CrMn3O8 (C2/m)

The starting structure is that of MnO2 (P4_2/mnm), with 1/4 of the Mn replaced by Cr in one ordered arrangement.

How was it computed?
The geometry is from PBE (VASP, 520 eV cutoff) under symmetry constraints. Values from the machine-learned potential MACE-MPA-0 follow a separate relaxation.

Computing times, on virtual CPUs of a shared server
Method | k-points | One run
PBE (VASP) | 7×7×7 | 3.1 min on 8 CPUs
MACE-MPA-0 | n/a | under 1 s on 1 CPU
One run is the wall time to compute the 12-atom cell from scratch, at fixed geometry with those k-points, plus any analysis of its bands, orbitals and charges, which differs between methods.

The density of states is a broadened average over interpolated bands, and can be 20% or more from the value at the Fermi level itself. PBE often misses the gap of magnetic compounds like this one. The formation energy's elemental references include antiferromagnetic fcc Mn. Bulk CrMn3O8 was computed with one antiparallel order, which can lower its symmetry. At its relaxed geometry under PBE, the parallel order ends about 75 meV per magnetic atom higher, and no other order was tried. The k-mesh alone can make changes of about 3% in the density of states, so its trend here is hardly resolved.

What does the calculation predict?
Property | PBE | MACE-MPA-0
Formation energy (eV/atom) | −1.750 | n/a
Spin moment per atom (μB) | 0.09 | n/a
Volume per atom (Å³) | 9.45 | 9.81
Bulk modulus (GPa) | n/a | 182
Density of states within 0.4 eV of E_F (states/eV per atom) | 0.29 | n/a

It has no band gap in PBE, and the states at the Fermi level are mainly Cr d, Mn d and O p.

What is known of its stability?
At 0 K, MACE-MPA-0 finds no imaginary vibration at the zone centre.

Where are the atoms?
The crystal is monoclinic (C2/m). Its primitive cell in fractional coordinates:
a, b, c = 5.291, 5.291, 4.432 Å; α, β, γ = 89.98°, 89.98°, 66.06°
O 0.3492 0.8464 0.6964
O 0.8487 0.8487 0.8044
O 0.1536 0.6508 0.3036
O 0.1513 0.1513 0.1956
O 0.8464 0.3492 0.6964
O 0.3469 0.3469 0.8031
O 0.6508 0.1536 0.3036
O 0.6531 0.6531 0.1969
Cr 0 0 0.5
Mn 0.5 0 0
Mn 0 0.5 0
Mn 0.5 0.5 0.5